Relaxed structures: Nb2WCo9

In Nb2WCo9, one Nb atom in 8 was replaced by Mo or Ta. All runs used one cell of 48 atoms, in which the atoms and the lattice relaxed.

Nb2WCo9 (P4/mmm), relaxed in r2SCAN:
{"group": "P4/mmm", "cell": {"a": 3.589, "c": 10.753}, "sites": [["Co", "1c", 0.5, 0.5, 0], ["Co", "2e", 0, 0.5, 0.5], ["Co", "2h", 0.5, 0.5, 0.3311], ["Co", "4i", 0, 0.5, 0.1618], ["Nb", "2g", 0, 0, 0.3335], ["W", "1a", 0, 0, 0]]}

Nb2WCo9 (P4/mmm), relaxed in PBEsol:
{"group": "P4/mmm", "cell": {"a": 3.575, "c": 10.726}, "sites": [["Co", "1c", 0.5, 0.5, 0], ["Co", "2e", 0, 0.5, 0.5], ["Co", "2h", 0.5, 0.5, 0.3313], ["Co", "4i", 0, 0.5, 0.1621], ["Nb", "2g", 0, 0, 0.3336], ["W", "1a", 0, 0, 0]]}

Nb2WCo9 (P4/mmm), relaxed in HSE06:
{"group": "P4/mmm", "cell": {"a": 3.569, "c": 10.696}, "sites": [["Co", "1c", 0.5, 0.5, 0], ["Co", "2e", 0, 0.5, 0.5], ["Co", "2h", 0.5, 0.5, 0.331], ["Co", "4i", 0, 0.5, 0.1621], ["Nb", "2g", 0, 0, 0.3337], ["W", "1a", 0, 0, 0]]}

Mo substituting for Nb in Nb2WCo9 (P4/mmm), 1 in 8, relaxed in r2SCAN:
{"group": "I4mm", "cell": {"a": 7.17, "c": 21.48}, "sites": [["Co", "8c", 0.2469, 0.2469, 0.1656], ["Co", "8c", 0.2497, 0.2497, 0.3342], ["Co", "8c", 0.2497, 0.2497, 0.0003], ["Co", "8d", 0, 0.2469, 0.2489], ["Co", "8d", 0, 0.247, 0.0818], ["Co", "8d", 0, 0.2502, 0.5812], ["Co", "8d", 0, 0.2503, 0.4192], ["Co", "8d", 0, 0.2504, 0.919], ["Co", "8d", 0, 0.2505, 0.7497], ["Mo", "2a", 0, 0, 0.167], ["Nb", "2a", 0, 0, 0.3337], ["Nb", "2a", 0, 0, 0.6669], ["Nb", "2a", 0, 0, 0.833], ["Nb", "4b", 0, 0.5, 0.1666], ["Nb", "4b", 0, 0.5, 0.3331], ["W", "2a", 0, 0, 0.5002], ["W", "2a", 0, 0, 0.9994], ["W", "4b", 0, 0.5, 0.0003]]}

Mo substituting for Nb in Nb2WCo9 (P4/mmm), 1 in 8, relaxed in PBEsol:
{"group": "I4mm", "cell": {"a": 7.144, "c": 21.419}, "sites": [["Co", "8c", 0.247, 0.247, 0.1656], ["Co", "8c", 0.2497, 0.2497, 0.3341], ["Co", "8c", 0.2497, 0.2497, 0.0003], ["Co", "8d", 0, 0.247, 0.2489], ["Co", "8d", 0, 0.247, 0.082], ["Co", "8d", 0, 0.2502, 0.5814], ["Co", "8d", 0, 0.2503, 0.4191], ["Co", "8d", 0, 0.2504, 0.9189], ["Co", "8d", 0, 0.2505, 0.7497], ["Mo", "2a", 0, 0, 0.167], ["Nb", "2a", 0, 0, 0.3336], ["Nb", "2a", 0, 0, 0.6669], ["Nb", "2a", 0, 0, 0.8329], ["Nb", "4b", 0, 0.5, 0.1667], ["Nb", "4b", 0, 0.5, 0.3331], ["W", "2a", 0, 0, 0.5002], ["W", "2a", 0, 0, 0.9995], ["W", "4b", 0, 0.5, 0.0002]]}

Mo substituting for Nb in Nb2WCo9 (P4/mmm), 1 in 8, relaxed in HSE06:
{"group": "I4mm", "cell": {"a": 7.129, "c": 21.374}, "sites": [["Co", "8c", 0.2469, 0.2469, 0.1656], ["Co", "8c", 0.2497, 0.2497, 0.0002], ["Co", "8c", 0.2497, 0.2497, 0.3342], ["Co", "8d", 0, 0.2466, 0.082], ["Co", "8d", 0, 0.2479, 0.2489], ["Co", "8d", 0, 0.2492, 0.419], ["Co", "8d", 0, 0.2493, 0.9188], ["Co", "8d", 0, 0.2496, 0.5814], ["Co", "8d", 0, 0.2513, 0.7498], ["Mo", "2a", 0, 0, 0.1673], ["Nb", "2a", 0, 0, 0.3333], ["Nb", "2a", 0, 0, 0.6671], ["Nb", "2a", 0, 0, 0.8325], ["Nb", "4b", 0, 0.5, 0.1664], ["Nb", "4b", 0, 0.5, 0.3335], ["W", "2a", 0, 0, 0.5004], ["W", "2a", 0, 0, 0.9995], ["W", "4b", 0, 0.5, 0.0002]]}

Ta substituting for Nb in Nb2WCo9 (P4/mmm), 1 in 8, relaxed in r2SCAN:
{"group": "I4mm", "cell": {"a": 7.177, "c": 21.507}, "sites": [["Co", "8c", 0.2499, 0.2499, 0.6656], ["Co", "8c", 0.25, 0.25, 0], ["Co", "8c", 0.25, 0.25, 0.3344], ["Co", "8d", 0, 0.25, 0.0809], ["Co", "8d", 0, 0.25, 0.4191], ["Co", "8d", 0, 0.25, 0.9191], ["Co", "8d", 0, 0.25, 0.75], ["Co", "8d", 0, 0.25, 0.25], ["Co", "8d", 0, 0.2501, 0.5809], ["Nb", "2a", 0, 0, 0.3333], ["Nb", "2a", 0, 0, 0.6668], ["Nb", "2a", 0, 0, 0.8332], ["Nb", "4b", 0, 0.5, 0.1668], ["Nb", "4b", 0, 0.5, 0.3332], ["Ta", "2a", 0, 0, 0.1667], ["W", "2a", 0, 0, 0.5], ["W", "2a", 0, 0, 0.9999], ["W", "4b", 0, 0.5, 0.5]]}

Ta substituting for Nb in Nb2WCo9 (P4/mmm), 1 in 8, relaxed in PBEsol:
{"group": "I4mm", "cell": {"a": 7.15, "c": 21.451}, "sites": [["Co", "8c", 0.2498, 0.2498, 0.6656], ["Co", "8c", 0.25, 0.25, 0], ["Co", "8c", 0.25, 0.25, 0.3344], ["Co", "8d", 0, 0.25, 0.419], ["Co", "8d", 0, 0.25, 0.75], ["Co", "8d", 0, 0.25, 0.919], ["Co", "8d", 0, 0.2501, 0.581], ["Co", "8d", 0, 0.2501, 0.081], ["Co", "8d", 0, 0.2501, 0.2501], ["Nb", "2a", 0, 0, 0.3333], ["Nb", "2a", 0, 0, 0.6668], ["Nb", "2a", 0, 0, 0.8332], ["Nb", "4b", 0, 0.5, 0.1668], ["Nb", "4b", 0, 0.5, 0.3332], ["Ta", "2a", 0, 0, 0.1667], ["W", "2a", 0, 0, 0.5], ["W", "2a", 0, 0, 0.9999], ["W", "4b", 0, 0.5, 0.5]]}

Ta substituting for Nb in Nb2WCo9 (P4/mmm), 1 in 8, relaxed in HSE06:
{"group": "I4mm", "cell": {"a": 7.138, "c": 21.401}, "sites": [["Co", "8c", 0.2497, 0.2497, 0.6655], ["Co", "8c", 0.25, 0.25, 0.3345], ["Co", "8c", 0.25, 0.25, 0], ["Co", "8d", 0, 0.25, 0.4189], ["Co", "8d", 0, 0.25, 0.919], ["Co", "8d", 0, 0.25, 0.75], ["Co", "8d", 0, 0.2501, 0.581], ["Co", "8d", 0, 0.2501, 0.081], ["Co", "8d", 0, 0.2502, 0.2501], ["Nb", "2a", 0, 0, 0.3332], ["Nb", "2a", 0, 0, 0.6668], ["Nb", "2a", 0, 0, 0.8331], ["Nb", "4b", 0, 0.5, 0.1669], ["Nb", "4b", 0, 0.5, 0.3331], ["Ta", "2a", 0, 0, 0.1667], ["W", "2a", 0, 0, 0.5], ["W", "2a", 0, 0, 0.9999], ["W", "4b", 0, 0.5, 0.5]]}
